Relaxed structures: Y3Ni8Ga

One point defect at a time was put into Y3Ni8Ga: Y vacancy (next to 3 Ga, 12 Ni and 1 Y); Ga-on-Y antisite (next to 1 Ga, 12 Ni and 3 Y). The perfect cell has 36 atoms. Its lattice was held, and the atoms relaxed.

Y3Ni8Ga (Cm), relaxed in r2SCAN:
{"group": "Cm", "cell": {"a": 8.594, "b": 4.962, "c": 8.565, "beta": 109.54}, "sites": [["Ga", "2a", 0.3595, 0, 0.0787], ["Ni", "2a", 0.1824, 0, 0.5473], ["Ni", "2a", 0.1829, 0.5, 0.0486], ["Ni", "2a", 0.4295, 0.5, 0.2932], ["Ni", "2a", 0.4327, 0, 0.8003], ["Ni", "4b", 0.1819, 0.2524, 0.2932], ["Ni", "4b", 0.1838, 0.2488, 0.8003], ["Y", "2a", 0, 0, 0.0003], ["Y", "2a", 0.371, 0.5, 0.613], ["Y", "2a", 0.4842, 0, 0.4525]]}

Y3Ni8Ga (started in Cm), relaxed in PBEsol (doubtful: it relaxed to a cell whose proportions differ from the given one's by over 8%):
{"group": "R3m", "cell": {"a": 4.927, "c": 24.069}, "sites": [["Ga", "3a", 0, 0, 0.6389], ["Ni", "3a", 0, 0, 0.3175], ["Ni", "3a", 0, 0, 0.8177], ["Ni", "9b", 0.1675, 0.335, 0.4001], ["Ni", "9b", 0.1679, 0.3358, 0.9024], ["Y", "3a", 0, 0, 0.0005], ["Y", "3a", 0, 0, 0.1292], ["Y", "3a", 0, 0, 0.5149]]}

A neutral Y vacancy (next to 3 Ga, 12 Ni and 1 Y) in Y3Ni8Ga (Cm), 36-atom cell, relaxed in r2SCAN:
35
Lattice="2.4809 -1.4323 -8.0715 0 -8.5939 0 -7.4426 4.297 0" pbc="T T T"
Y 0.001 -5.735 -7.967
Y -2.475 -1.43 -7.967
Ni -2.54 -4.336 -7.7
Ni 0.06 -0.035 -7.694
Ni -4.957 0.07 -7.7
Ga -4.959 -3.741 -7.579
Ga 0.76 -2.429 -7.579
Ga -3.23 1.865 -7.588
Ni -3.733 -5.028 -5.769
Ni 1.25 -0.722 -5.764
Ni -4.954 1.45 -5.769
Ni -1.269 -5.008 -5.661
Ni 1.247 -4.971 -5.661
Ni -2.514 -2.891 -5.661
Ni -3.741 -0.694 -5.661
Ni 0.022 -7.199 -5.644
Ni -1.197 -0.717 -5.644
Y -5.01 -2.881 -4.453
Y -0.01 -2.815 -4.453
Y -2.425 1.4 -4.468
Ni -4.963 2.865 -3.68
Ni -0.001 -5.726 -3.65
Ni -2.484 -1.433 -3.65
Y -2.496 -4.308 -3.12
Y -4.96 0.018 -3.12
Y 0.004 -0.002 -2.696
Ni -1.266 -6.393 -1.612
Ni -4.904 -4.299 -1.624
Ni -0.002 -4.298 -1.637
Ni -1.277 -2.2 -1.613
Ni -6.176 -2.092 -1.613
Ni -3.722 -2.146 -1.637
Ni -2.539 -0.004 -1.612
Ni -6.172 2.099 -1.624
Ni -3.721 2.148 -1.644

A neutral Y vacancy (next to 3 Ga, 12 Ni and 1 Y) in Y3Ni8Ga (Cm), 36-atom cell, relaxed in PBEsol:
35
Lattice="2.4633 -1.4222 -8.0229 0 -8.5333 0 -7.39 4.2666 0" pbc="T T T"
Y 0.001 -5.694 -7.933
Y -2.458 -1.42 -7.933
Ni -2.504 -4.295 -7.654
Ni -4.923 0.05 -7.654
Ni 0.042 -0.024 -7.648
Ga -4.924 -3.671 -7.515
Ga 0.717 -2.433 -7.515
Ga -3.172 1.832 -7.524
Ni -3.705 -4.991 -5.728
Ni 1.24 -0.716 -5.722
Ni -4.92 1.438 -5.728
Ni 0.02 -7.143 -5.614
Ni -1.256 -4.973 -5.631
Ni 1.237 -4.941 -5.631
Ni -2.493 -2.867 -5.631
Ni -3.711 -0.692 -5.631
Ni -1.194 -0.712 -5.614
Y -4.971 -2.86 -4.414
Y -0.009 -2.799 -4.414
Y -2.413 1.393 -4.426
Ni -4.928 2.845 -3.659
Ni -0.001 -5.686 -3.629
Ni -2.466 -1.423 -3.629
Y -2.476 -4.276 -3.104
Y -4.925 0.016 -3.104
Y 0.003 -0.002 -2.703
Ni -1.258 -6.353 -1.609
Ni -4.873 -4.265 -1.621
Ni -0.001 -4.273 -1.623
Ni -1.262 -2.182 -1.611
Ni -6.131 -2.083 -1.611
Ni -3.69 -2.129 -1.623
Ni -2.517 0 -1.609
Ni -6.133 2.086 -1.621
Ni -3.7 2.136 -1.63

A neutral Ga-on-Y antisite (next to 1 Ga, 12 Ni and 3 Y) in Y3Ni8Ga (Cm), 36-atom cell, relaxed in r2SCAN:
36
Lattice="2.4809 -1.4323 -8.0715 0 -8.5939 0 -7.4426 4.297 0" pbc="T T T"
Ni -2.477 -4.328 -7.677
Ni -4.933 0.012 -7.677
Ni -0.034 0.02 -7.622
Ga -2.461 1.421 -7.629
Ga -5.011 -2.887 -7.266
Ga -0.005 -2.811 -7.266
Ni -0.032 -7.139 -5.679
Ni -3.72 -5.032 -5.7
Ni -1.246 -5.04 -5.684
Ni 1.275 -4.997 -5.706
Ni -2.477 -2.902 -5.706
Ni -3.701 -0.698 -5.684
Ni -1.276 -0.699 -5.679
Ni 1.209 -0.698 -5.704
Ni -4.945 1.44 -5.7
Ga -2.504 1.446 -5.019
Y -4.963 -2.869 -4.287
Y 0.004 -2.861 -4.287
Ni -5.033 2.906 -3.662
Ni 0.096 -5.672 -3.63
Ni -2.482 -1.544 -3.63
Y -2.469 -4.647 -3.212
Y -4.653 0.165 -3.212
Y -0.332 0.192 -3.21
Ni -4.986 -4.295 -1.649
Ni 0.039 -4.299 -1.613
Ni -3.7 -2.181 -1.613
Ni -1.246 -2.173 -1.616
Ni -6.184 -2.131 -1.616
Ni -6.216 2.168 -1.649
Ni -3.716 2.145 -1.54
Ni -1.193 -6.414 -1.449
Ni -2.484 -0.057 -1.449
Y -2.454 -4.231 -0.019
Y -5.006 -0.056 -0.019
Y 0.006 -0.003 -0.022

A neutral Ga-on-Y antisite (next to 1 Ga, 12 Ni and 3 Y) in Y3Ni8Ga (Cm), 36-atom cell, relaxed in PBEsol (doubtful: it relaxed to a cell whose proportions differ from the given one's by over 8%):
36
Lattice="2.4633 -1.4222 -8.0229 0 -8.5333 0 -7.39 4.2666 0" pbc="T T T"
Ni -2.46 -4.294 -7.638
Ni -4.901 0.01 -7.638
Ni -0.03 0.017 -7.59
Ga -2.445 1.412 -7.498
Ga -4.962 -2.863 -7.243
Ga -0.001 -2.805 -7.243
Ni -3.685 -5.004 -5.664
Ni -1.245 -5.009 -5.652
Ni 1.257 -4.965 -5.676
Ni -2.462 -2.873 -5.676
Ni -3.675 -0.684 -5.652
Ni 1.209 -0.698 -5.674
Ni -4.899 1.427 -5.664
Ni -0.039 -7.095 -5.645
Ni -1.264 -0.685 -5.645
Ga -2.48 1.432 -4.843
Y -4.927 -2.848 -4.277
Y 0.003 -2.843 -4.277
Ni 0.063 -5.651 -3.618
Ni -2.465 -1.496 -3.618
Ni -4.973 2.871 -3.643
Y -2.456 -4.544 -3.181
Y -4.683 0.132 -3.181
Y -0.257 0.149 -3.179
Ni -4.95 -4.266 -1.637
Ni 0.033 -4.268 -1.61
Ni -3.678 -2.161 -1.61
Ni -1.239 -2.156 -1.611
Ni -6.142 -2.115 -1.611
Ni -6.171 2.153 -1.637
Ni -1.195 -6.377 -1.48
Ni -2.465 -0.043 -1.48
Ni -3.702 2.137 -1.544
Y -2.443 -4.219 -0.024
Y -4.957 -0.042 -0.024
Y 0.005 -0.003 -0.028
